Relaxed structures: CoNiSi4

Films of CoNiSi4 with (100) faces were cut to different thicknesses. Each has the bulk's composition, and bare surfaces. Indices refer to the conventional cell of the ordered crystal (Pmmn). On the cubic axes of the simpler crystal in which Co and Ni aren't told apart, (100) is of the type {110}. The in-plane lattice was held at the bulk's, and all atoms relaxed.

The (100) surface of CoNiSi4 (Pmmn), 3.8 Å film, relaxed in r2SCAN (VASP):
12
Lattice="5.3442 0 0 0 7.536 0 0 0 14.8814" pbc="T T F"
Ni 2.672 2.828 6.406
Co 2.672 6.591 6.428
Si 1.267 0.92 6.573
Si 4.077 0.92 6.573
Si 1.264 4.732 6.57
Si 4.08 4.732 6.57
Si 1.408 2.804 8.311
Si 3.936 2.804 8.311
Si 1.405 6.616 8.308
Si 3.939 6.616 8.308
Co 0 0.945 8.453
Ni 0 4.708 8.476

The (100) surface of CoNiSi4 (Pmmn), 5.6 Å film, relaxed in r2SCAN (VASP):
18
Lattice="5.3442 0 0 0 7.536 0 0 0 16.7628" pbc="T T F"
Si 1.338 0.918 6.539
Si 4.006 0.918 6.539
Ni 2.672 2.838 6.519
Si 1.266 4.731 6.452
Si 4.078 4.731 6.452
Co 2.672 6.582 6.52
Co 0 0.945 8.381
Si 1.32 2.827 8.381
Si 4.024 2.827 8.381
Ni 0 4.708 8.381
Si 1.359 6.59 8.381
Si 3.986 6.59 8.381
Si 1.338 0.918 10.224
Si 4.006 0.918 10.224
Ni 2.672 2.838 10.244
Co 2.672 6.582 10.243
Si 1.266 4.731 10.311
Si 4.078 4.731 10.311

The (100) surface of CoNiSi4 (Pmmn), 7.5 Å film, relaxed in r2SCAN (VASP):
24
Lattice="5.3442 0 0 0 7.536 0 0 0 18.6443" pbc="T T F"
Ni 2.672 2.831 6.432
Si 1.255 0.91 6.488
Si 4.09 0.91 6.488
Si 1.236 4.739 6.487
Si 4.108 4.739 6.487
Co 2.672 6.583 6.466
Si 1.338 2.804 8.297
Si 4.007 2.804 8.297
Si 1.361 6.622 8.328
Si 3.983 6.622 8.328
Co 0 0.956 8.441
Ni 0 4.7 8.481
Ni 2.672 2.836 10.164
Co 2.672 6.58 10.204
Si 1.311 0.914 10.316
Si 4.033 0.914 10.316
Si 1.335 4.732 10.348
Si 4.01 4.732 10.348
Co 0 0.953 12.178
Si 1.436 2.797 12.157
Si 3.909 2.797 12.157
Ni 0 4.705 12.213
Si 1.417 6.626 12.157
Si 3.927 6.626 12.157
